CePbGa2O6 (R32)

This crystal was derived from CePbAl2O6 (R32; itself made from PrAlO3 by substitution) by replacing Al by Ga.

We optimised the atoms and lattice with plane-wave PBE in VASP, keeping the symmetry. For comparison we relaxed it with the machine-learned potential SevenNet-0.

Computing times, on virtual CPUs of a shared server
Method | k-points | One run
PBE (VASP) | 6×6×6 | 3.7 min on 2 CPUs
SevenNet-0 | n/a | under 1 s on 1 CPU
One run is the wall time to compute the 10-atom cell from scratch, at fixed geometry with those k-points, plus any analysis of its bands, orbitals and charges, which differs between methods.

A machine-learned potential finds that this structure, once disturbed, distorts and gains at least 14 meV per atom. Spin-orbit coupling is left out of the properties listed below, though the crystal holds Pb. In PBE, the valence edge lies off the points of symmetry and was only roughly located, which at times puts the hole mass 10% or more off.

Method | Band gap (eV) | Formation energy (eV/atom) | Volume per atom (Å³) | Harmonic-mean hole mass (m_e)
PBE | 0.47 | −2.019 | 12.11 | 1.86
SevenNet-0 | n/a | −2.058 | 12.12 | n/a

In PBE the gap is nearly direct; the valence edge is mainly O p and Ce f; the conduction edge is mainly Ce f.

At 0 K, SevenNet-0 finds it unstable, with imaginary vibration at the zone centre (down to 106i cm⁻¹).

The crystal is trigonal (R32). Its primitive cell in extended XYZ format, in Å:
10
Lattice="2.7916 -1.6118 4.4869 0 3.2235 4.4869 -2.7916 -1.6118 4.4869" pbc="T T T"
O -2.443 0 6.73
O 1.221 2.116 6.73
O 1.221 -2.116 6.73
O -0.558 -1.612 4.487
O 1.675 0.323 4.487
O -1.117 1.289 4.487
Ga 0 0 3.335
Ga 0 0 10.126
Ce 0 0 0
Pb 0 0 6.73

Ce has 3 O at 2.23 Å; Ga has 6 O at 1.98 to 2.06 Å; Pb has 3 O at 2.44 Å.